Relaxed structures: ScPd7Ga2

The amount of Li in ScPd7Ga2 was varied, by putting it in place of one Pd atom (4-fold site) in cells of 20 and 10 atoms. In each cell the atoms and the lattice relaxed.

Li substituting for Pd (4-fold site) in ScPd7Ga2 (I4/mmm), 7.14% Li, relaxed in r2SCAN (our DFT code):
{"group": "C222", "cell": {"a": 5.714, "b": 19.714, "c": 5.715}, "sites": [["Ga", "8l", 0.2422, 0.4224, 0.241], ["Li", "2d", 0, 0, 0.5], ["Pd", "2a", 0, 0, 0], ["Pd", "2b", 0, 0.5, 0], ["Pd", "2c", 0, 0.5, 0.5], ["Pd", "4g", 0, 0.1511, 0], ["Pd", "4g", 0, 0.346, 0], ["Pd", "4h", 0, 0.1477, 0.5], ["Pd", "4h", 0, 0.35, 0.5], ["Pd", "4k", 0.25, 0.25, 0.2559], ["Sc", "4k", 0.25, 0.25, 0.7474]]}

Li substituting for Pd (4-fold site) in ScPd7Ga2 (I4/mmm), 7.14% Li, relaxed in PBEsol (Quantum ESPRESSO):
{"group": "C222", "cell": {"a": 5.68, "b": 19.557, "c": 5.682}, "sites": [["Ga", "8l", 0.2432, 0.4225, 0.2421], ["Li", "2d", 0, 0, 0.5], ["Pd", "2a", 0, 0, 0], ["Pd", "2b", 0, 0.5, 0], ["Pd", "2c", 0, 0.5, 0.5], ["Pd", "4g", 0, 0.1513, 0], ["Pd", "4g", 0, 0.3461, 0], ["Pd", "4h", 0, 0.1485, 0.5], ["Pd", "4h", 0, 0.3497, 0.5], ["Pd", "4k", 0.25, 0.25, 0.2553], ["Sc", "4k", 0.25, 0.25, 0.7479]]}

Li substituting for Pd (4-fold site) in ScPd7Ga2 (I4/mmm), 14.3% Li, relaxed in r2SCAN (our DFT code):
10
Lattice="0 -4.0251 0 -4.0251 0 0 2.0126 -2.0126 -9.9619" pbc="T T T"
Pd -2.013 -4.025 -7.993
Pd 0 -2.013 -7.97
Ga 0 -4.025 -6.542
Li -2.013 -4.025 -4.981
Pd 0 -2.013 -4.981
Ga -2.013 -2.013 -3.419
Pd -2.013 -4.025 -1.969
Pd 0 -2.013 -1.992
Pd -2.013 -2.013 0
Sc 0 0 0

Li substituting for Pd (4-fold site) in ScPd7Ga2 (I4/mmm), 14.3% Li, relaxed in PBEsol (Quantum ESPRESSO):
10
Lattice="0 -4.0029 0 -4.0029 0 0 2.0014 -2.0014 -9.8683" pbc="T T T"
Pd -2.001 -4.003 -7.925
Pd 0 -2.001 -7.898
Ga 0 -4.003 -6.474
Li -2.001 -4.003 -4.934
Pd 0 -2.001 -4.934
Ga -2.001 -2.001 -3.394
Pd 0 -2.001 -1.97
Pd -2.001 -4.003 -1.944
Pd -2.001 -2.001 0
Sc 0 0 0
